Relaxed structures: Nb2Cu3Si

In Nb2Cu3Si, one Nb atom in 12 was replaced by Cr or Ta. All runs used one cell of 36 atoms, in which the atoms and the lattice relaxed.

Nb2Cu3Si (P63/mmc), relaxed in r2SCAN:
{"group": "P6_3/mmc", "cell": {"a": 4.887, "c": 7.847}, "sites": [["Cu", "6h", 0.1695, 0.339, 0.75], ["Nb", "4f", "1/3", "2/3", 0.0623], ["Si", "2a", 0, 0, 0]]}

Nb2Cu3Si (P63/mmc), relaxed in PBEsol:
{"group": "P6_3/mmc", "cell": {"a": 4.86, "c": 7.808}, "sites": [["Cu", "6h", 0.1698, 0.3395, 0.75], ["Nb", "4f", "1/3", "2/3", 0.0625], ["Si", "2a", 0, 0, 0]]}

Nb2Cu3Si (P63/mmc), relaxed in HSE06:
{"group": "P6_3/mmc", "cell": {"a": 4.896, "c": 7.89}, "sites": [["Cu", "6h", 0.1693, 0.3385, 0.25], ["Nb", "4f", "1/3", "2/3", 0.5613], ["Si", "2a", 0, 0, 0]]}

Cr substituting for Nb in Nb2Cu3Si (P63/mmc), 1 in 12, spin-polarized, relaxed in r2SCAN:
{"group": "P31m", "cell": {"a": 8.448, "c": 7.835}, "sites": [["Cr", "1a", 0, 0, 0.9384], ["Cu", "3c", 0, 0.1641, 0.2458], ["Cu", "3c", 0, 0.5042, 0.7486], ["Cu", "6d", 0.1635, 0.8325, 0.752], ["Cu", "6d", 0.1689, 0.5037, 0.2506], ["Nb", "1a", 0, 0, 0.5607], ["Nb", "2b", "1/3", "2/3", 0.5641], ["Nb", "2b", "1/3", "2/3", 0.9391], ["Nb", "3c", 0, 0.6684, 0.4368], ["Nb", "3c", 0, 0.6724, 0.0622], ["Si", "3c", 0, 0.3342, 0.4991], ["Si", "3c", 0, 0.3429, 0.0003]]}

Cr substituting for Nb in Nb2Cu3Si (P63/mmc), 1 in 12, spin-polarized, relaxed in PBEsol:
{"group": "P31m", "cell": {"a": 8.396, "c": 7.78}, "sites": [["Cr", "1a", 0, 0, 0.0601], ["Cu", "3c", 0, 0.496, 0.2507], ["Cu", "3c", 0, 0.8367, 0.7532], ["Cu", "6d", 0.1628, 0.3306, 0.2482], ["Cu", "6d", 0.1692, 0.6656, 0.7501], ["Nb", "1a", 0, 0, 0.4343], ["Nb", "2b", "1/3", "2/3", 0.0613], ["Nb", "2b", "1/3", "2/3", 0.436], ["Nb", "3c", 0, 0.3266, 0.9391], ["Nb", "3c", 0, 0.3319, 0.5632], ["Si", "3c", 0, 0.6621, 0.0003], ["Si", "3c", 0, 0.6663, 0.5007]]}

Cr substituting for Nb in Nb2Cu3Si (P63/mmc), 1 in 12, spin-polarized, relaxed in HSE06:
{"group": "P31m", "cell": {"a": 8.464, "c": 7.888}, "sites": [["Cr", "1a", 0, 0, 0.0638], ["Cu", "3c", 0, 0.4955, 0.2519], ["Cu", "3c", 0, 0.8352, 0.7544], ["Cu", "6d", 0.1643, 0.3316, 0.2481], ["Cu", "6d", 0.1686, 0.6646, 0.7486], ["Nb", "1a", 0, 0, 0.4431], ["Nb", "2b", "1/3", "2/3", 0.0599], ["Nb", "2b", "1/3", "2/3", 0.4362], ["Nb", "3c", 0, 0.3265, 0.9381], ["Nb", "3c", 0, 0.3305, 0.5622], ["Si", "3c", 0, 0.6519, 0.999], ["Si", "3c", 0, 0.6651, 0.5011]]}

Ta substituting for Nb in Nb2Cu3Si (P63/mmc), 1 in 12, relaxed in r2SCAN:
{"group": "P31m", "cell": {"a": 8.464, "c": 7.841}, "sites": [["Cu", "3c", 0, 0.1636, 0.2489], ["Cu", "3c", 0, 0.5026, 0.75], ["Cu", "6d", 0.1634, 0.8307, 0.7505], ["Cu", "6d", 0.1696, 0.5027, 0.2501], ["Nb", "1a", 0, 0, 0.5612], ["Nb", "2b", "1/3", "2/3", 0.5627], ["Nb", "2b", "1/3", "2/3", 0.9375], ["Nb", "3c", 0, 0.6662, 0.0625], ["Nb", "3c", 0, 0.6664, 0.4378], ["Si", "3c", 0, 0.3328, 0.5], ["Si", "3c", 0, 0.333, 0], ["Ta", "1a", 0, 0, 0.9377]]}

Ta substituting for Nb in Nb2Cu3Si (P63/mmc), 1 in 12, relaxed in PBEsol:
{"group": "P31m", "cell": {"a": 8.418, "c": 7.803}, "sites": [["Cu", "3c", 0, 0.1634, 0.2489], ["Cu", "3c", 0, 0.5029, 0.75], ["Cu", "6d", 0.1632, 0.8304, 0.7505], ["Cu", "6d", 0.1698, 0.503, 0.2501], ["Nb", "1a", 0, 0, 0.5612], ["Nb", "2b", "1/3", "2/3", 0.5627], ["Nb", "2b", "1/3", "2/3", 0.9373], ["Nb", "3c", 0, 0.6662, 0.0627], ["Nb", "3c", 0, 0.6664, 0.4376], ["Si", "3c", 0, 0.3328, 0.5], ["Si", "3c", 0, 0.3332, 0.0001], ["Ta", "1a", 0, 0, 0.9373]]}

Ta substituting for Nb in Nb2Cu3Si (P63/mmc), 1 in 12, relaxed in HSE06:
{"group": "P31m", "cell": {"a": 8.481, "c": 7.885}, "sites": [["Cu", "3c", 0, 0.4976, 0.2501], ["Cu", "3c", 0, 0.8361, 0.751], ["Cu", "6d", 0.1637, 0.3327, 0.2496], ["Cu", "6d", 0.1694, 0.667, 0.7499], ["Nb", "1a", 0, 0, 0.4401], ["Nb", "2b", "1/3", "2/3", 0.0616], ["Nb", "2b", "1/3", "2/3", 0.4383], ["Nb", "3c", 0, 0.3338, 0.5612], ["Nb", "3c", 0, 0.3342, 0.9386], ["Si", "3c", 0, 0.6669, 0.9999], ["Si", "3c", 0, 0.6672, 0.5], ["Ta", "1a", 0, 0, 0.0607]]}
